Relaxed structures: Ni6BSi2

In Ni6BSi2, every Ni atom was replaced by Ti, Ru, Ag or Au. Each began in the structure of Ni6BSi2, and the atoms and the lattice relaxed within its symmetry.

Ru6BSi2 (P-62m), held on the lattice of Ni6BSi2, relaxed in PBE (VASP):
{"group": "P-62m", "cell": {"a": 6.134, "c": 2.855}, "sites": [["B", "1b", 0, 0, 0.5], ["Ru", "3f", 0, 0.2442, 0], ["Ru", "3g", 0, 0.5937, 0.5], ["Si", "2c", "1/3", "2/3", 0]]}
